Relaxed structures: Cd2Zn3Se2Te3

In Cd2Zn3Se2Te3, one Se atom in 6 (next to 2 Cd and 2 Zn) was replaced by P, S or I. All runs used one cell of 30 atoms, in which the atoms and the lattice relaxed.

Cd2Zn3Se2Te3 (Cm), relaxed in r2SCAN:
{"group": "Cm", "cell": {"a": 14.282, "b": 4.328, "c": 10.576, "beta": 118.97}, "sites": [["Cd", "2a", 0.2935, 0.5, 0.6898], ["Cd", "2a", 0.4982, 0.5, 0.4834], ["Se", "2a", 0.1993, 0, 0.5322], ["Se", "2a", 0.3903, 0, 0.3386], ["Te", "2a", 0.0099, 0, 0.7579], ["Te", "2a", 0.1004, 0.5, 0.1596], ["Te", "2a", 0.3017, 0.5, 0.9623], ["Zn", "2a", 0.102, 0.5, 0.9112], ["Zn", "2a", 0.2055, 0, 0.3033], ["Zn", "2a", 0.3992, 0, 0.1117]]}

P substituting for Se (next to 2 Cd and 2 Zn) in Cd2Zn3Se2Te3 (Cm), 1 in 6, relaxed in r2SCAN:
30
Lattice="-7.1342 -6.4592 -0.0333 -7.1342 6.4592 -0.0333 5.1455 0 -9.1917" pbc="T T T"
Zn -4.01 -4.302 -8.192
Zn -4.01 4.302 -8.192
Zn -4.057 0 -8.07
Te -1.392 0 -7.759
Te -1.387 -4.317 -7.743
Te -1.387 4.317 -7.743
Zn -0.611 -2.155 -6.417
Zn -7.601 0 -6.421
Zn -0.611 2.155 -6.417
Se -5.3 -4.296 -6.103
P -5.315 0 -6.137
Se -5.3 4.296 -6.103
Cd -4.535 -2.017 -4.875
Cd -4.535 2.017 -4.875
Cd 2.639 0 -4.748
Se -9.017 0 -4.373
Se -1.908 -2.164 -4.324
Se -1.908 2.164 -4.324
Cd -8.469 -2.146 -2.902
Cd -1.354 0 -2.889
Cd -8.469 2.146 -2.902
Te -5.731 -2.158 -2.274
Te -12.889 0 -2.286
Te -5.731 2.158 -2.274
Zn -5.212 -4.305 -0.824
Zn -5.225 0 -0.85
Zn -5.212 4.305 -0.824
Te -9.764 -2.135 -0.388
Te -2.638 0 -0.365
Te -9.764 2.135 -0.388

P substituting for Se (next to 2 Cd and 2 Zn) in Cd2Zn3Se2Te3 (Cm), 1 in 6, relaxed in PBEsol:
30
Lattice="-7.0795 -6.405 -0.0306 -7.0795 6.405 -0.0306 5.1091 0 -9.1101" pbc="T T T"
Zn -3.976 -4.264 -8.12
Zn -3.976 4.264 -8.12
Zn -4.016 0 -7.999
Te -1.375 -4.283 -7.669
Te -1.38 0 -7.688
Te -1.375 4.283 -7.669
Zn -0.601 -2.136 -6.358
Zn -7.543 0 -6.363
Zn -0.601 2.136 -6.358
P -5.269 0 -6.075
Se -5.253 -4.258 -6.041
Se -5.253 4.258 -6.041
Cd -4.497 -2.001 -4.824
Cd -4.497 2.001 -4.824
Cd 2.62 0 -4.703
Se -1.897 -2.147 -4.28
Se -8.949 0 -4.329
Se -1.897 2.147 -4.28
Cd -8.402 -2.127 -2.871
Cd -1.343 0 -2.862
Cd -8.402 2.127 -2.871
Te -5.688 -2.141 -2.257
Te -12.793 0 -2.264
Te -5.688 2.141 -2.257
Zn -5.174 -4.268 -0.816
Zn -5.188 0 -0.843
Zn -5.174 4.268 -0.816
Te -9.688 -2.114 -0.386
Te -2.619 0 -0.366
Te -9.688 2.114 -0.386

S substituting for Se (next to 2 Cd and 2 Zn) in Cd2Zn3Se2Te3 (Cm), 1 in 6, relaxed in r2SCAN:
30
Lattice="-7.1133 -6.477 -0.0272 -7.1133 6.477 -0.0272 5.1384 0 -9.208" pbc="T T T"
Zn -3.974 -4.327 -8.203
Zn -3.974 4.327 -8.203
Zn -4.034 0 -8.137
Te -1.345 -4.328 -7.756
Te -1.345 4.328 -7.756
Te -1.39 0 -7.748
Zn -7.621 0 -6.46
Zn -0.611 -2.158 -6.428
Zn -0.611 2.158 -6.428
Se -5.271 -4.305 -6.113
S -5.273 0 -6.135
Se -5.271 4.305 -6.113
Cd -4.514 -2.091 -4.829
Cd 2.654 0 -4.763
Cd -4.514 2.091 -4.829
Se -8.952 0 -4.371
Se -1.9 -2.154 -4.327
Se -1.9 2.154 -4.327
Cd -8.475 -2.159 -2.89
Cd -1.343 0 -2.867
Cd -8.475 2.159 -2.89
Te -5.732 -2.152 -2.276
Te -12.832 0 -2.289
Te -5.732 2.152 -2.276
Zn -5.199 -4.309 -0.849
Zn -5.231 0 -0.837
Zn -5.199 4.309 -0.849
Te -9.736 -2.153 -0.362
Te -2.639 0 -0.355
Te -9.736 2.153 -0.362

S substituting for Se (next to 2 Cd and 2 Zn) in Cd2Zn3Se2Te3 (Cm), 1 in 6, relaxed in PBEsol:
30
Lattice="-7.0578 -6.4247 -0.0239 -7.0578 6.4247 -0.0239 5.1023 0 -9.1309" pbc="T T T"
Zn -3.938 -4.292 -8.133
Zn -3.999 0 -8.064
Zn -3.938 4.292 -8.133
Te -1.331 -4.294 -7.689
Te -1.377 0 -7.68
Te -1.331 4.294 -7.689
Zn -0.601 -2.141 -6.371
Zn -7.553 0 -6.4
Zn -0.601 2.141 -6.371
Se -5.224 -4.27 -6.055
S -5.225 0 -6.074
Se -5.224 4.27 -6.055
Cd -4.476 -2.073 -4.783
Cd -4.476 2.073 -4.783
Cd 2.635 0 -4.72
Se -1.885 -2.137 -4.285
Se -8.883 0 -4.328
Se -1.885 2.137 -4.285
Cd -8.408 -2.14 -2.861
Cd -8.408 2.14 -2.861
Cd -1.331 0 -2.841
Te -5.69 -2.135 -2.258
Te -12.733 0 -2.266
Te -5.69 2.135 -2.258
Zn -5.161 -4.273 -0.842
Zn -5.195 0 -0.83
Zn -5.161 4.273 -0.842
Te -9.659 -2.135 -0.358
Te -2.621 0 -0.356
Te -9.659 2.135 -0.358

I substituting for Se (next to 2 Cd and 2 Zn) in Cd2Zn3Se2Te3 (Cm), 1 in 6, relaxed in r2SCAN:
30
Lattice="-7.221 -6.5604 -0.0281 -7.221 6.5604 -0.0281 5.2155 0 -9.3471" pbc="T T T"
Zn -3.862 0 -8.618
Zn -4.058 -4.368 -8.349
Zn -4.058 4.368 -8.349
Te -1.418 -4.35 -7.904
Te -1.335 0 -7.892
Te -1.418 4.35 -7.904
Zn -8.221 0 -6.588
Zn -0.632 -2.198 -6.531
Zn -0.632 2.198 -6.531
Se -5.38 -4.397 -6.253
Se -5.38 4.397 -6.253
I -5.366 0 -6.188
Cd 2.607 0 -4.828
Cd -4.457 -2.485 -4.675
Cd -4.457 2.485 -4.675
Se -1.849 -2.178 -4.389
Se -9.191 0 -4.375
Se -1.849 2.178 -4.389
Cd -8.56 -2.198 -2.968
Cd -8.56 2.198 -2.968
Cd -1.356 0 -2.903
Te -13.04 0 -2.303
Te -5.817 -2.19 -2.227
Te -5.817 2.19 -2.227
Zn -5.286 -4.401 -0.851
Zn -5.286 4.401 -0.851
Zn -5.218 0 -0.844
Te -9.889 -2.209 -0.425
Te -2.634 0 -0.361
Te -9.889 2.209 -0.425

I substituting for Se (next to 2 Cd and 2 Zn) in Cd2Zn3Se2Te3 (Cm), 1 in 6, relaxed in PBEsol:
30
Lattice="-7.1658 -6.5018 -0.0213 -7.1658 6.5018 -0.0213 5.1842 0 -9.2634" pbc="T T T"
Zn -3.833 0 -8.522
Zn -4.013 -4.329 -8.267
Zn -4.013 4.329 -8.267
Te -1.397 -4.309 -7.829
Te -1.317 0 -7.815
Te -1.397 4.309 -7.829
Zn -0.616 -2.177 -6.467
Zn -8.125 0 -6.514
Zn -0.616 2.177 -6.467
Se -5.325 -4.359 -6.185
Se -5.325 4.359 -6.185
I -5.321 0 -6.133
Cd 2.604 0 -4.782
Cd -4.424 -2.447 -4.63
Cd -4.424 2.447 -4.63
Se -1.836 -2.156 -4.341
Se -9.112 0 -4.316
Se -1.836 2.156 -4.341
Cd -8.496 -2.182 -2.924
Cd -1.344 0 -2.868
Cd -8.496 2.182 -2.924
Te -12.943 0 -2.281
Te -5.778 -2.168 -2.207
Te -5.778 2.168 -2.207
Zn -5.25 -4.361 -0.843
Zn -5.183 0 -0.834
Zn -5.25 4.361 -0.843
Te -9.82 -2.191 -0.416
Te -2.616 0 -0.359
Te -9.82 2.191 -0.416
